Magnetic moments of V2SeO4F2 (Imma)

The starting structure is that of Pb2SO4F2 (C2/c), with Pb replaced by V, and S replaced by Se.

VASP relaxed the atoms and the lattice in PBE+U, with PBE PAW potentials (O, F, V_pv, Se), a 520 eV cutoff, Gaussian smearing of 0.05 eV, U = 3.25 eV on V d and 5×5×3 k-points along the computed cell's own vectors. r2SCAN was run once at that geometry, with no U, from the same starting spins. The spins are collinear and spin–orbit coupling is left out, so no moment has an orbital part. An atom's moment is the part within a sphere round it, so the atoms' moments needn't add up to the cell's. In a test, such moments on V to Ni lay typically 0.2 to 0.4 μB from measured ordered moments. In a test, a search of spin orders like the one below ended with antiparallel spins for three in four known antiferromagnets, and with parallel ones for seven in eight ferromagnets.

Computing times, on virtual CPUs of a shared Intel Xeon server
Method | k-points | Work | Runs | Total CPU time
PBE+U (VASP) | 5×5×3 | 1 cell of 18 atoms, relaxed | 32 | 53 h
r2SCAN (VASP) | 5×5×3 | 1 cell of 18 atoms, fixed geometry | 1 | 1.7 h
A total includes any relaxation, mostly from another method's geometry, and further runs for band edges, spin states, other properties or references, whose cells and meshes can differ.

The atoms moved far, or the cell changed much in shape, as it relaxed. So its bonds may not be those of the starting structure. The PBE+U formation energy is against the pure elements, each relaxed by the same method but with no U on V. It includes the fitted corrections of Wang et al. (2021) that the Materials Project uses: −0.687 eV for each O, −0.462 eV for each F and −1.700 eV for each V. In a test on known compounds, such values lay typically 0.05 eV per atom from measured enthalpies, and over 0.18 in one case of ten. It doesn't show whether the crystal is stable against other compounds.

Net spin moment of the 18-atom cell: PBE+U gives 8.00 μB, r2SCAN gives 8.00 μB
Formation energy: PBE+U gives −2.301 eV/atom
Volume: PBE+U gives 14.58 Å³ per atom

In PBE+U the state given has parallel spins, and a gap at the computed k-points. Its spins started with sizes of 3 μB on V. The crystal was first relaxed from a start with parallel spins, and two other patterns of signs were then tried at that geometry. The first state is the one given. The nearest other had antiparallel spins that cancel, and lay 1 meV per atom of V above it. So small a difference leaves the true order open. The relaxation kept the symmetry of the atoms and their starting spins. Any distortions of under 0.02 Å were then averaged out. The crystal started in the space group C2/c and ended in Imma.

The crystal is orthorhombic, Imma (No. 74), with a = 8.023 Å, b = 11.541 Å, c = 5.670 Å. These and the sites are of the conventional cell, and the computed one has 18 atoms.

Element | Site | Position | Spin moment in PBE+U (μB) | Spin moment in r2SCAN (μB)
O | 8h | 0, 0.1278, 0.1492 | 0.00 | 0.01
O | 8i | 0.2427, 1/4, 0.0213 | −0.04 | −0.05
F | 8f | 0.2953, 0, 0 | 0.00 | 0.00
V | 8g | 1/4, 0.1182, 1/4 | 1.90 | 1.86
Se | 4e | 0, 3/4, 0.0428 | 0.06 | 0.08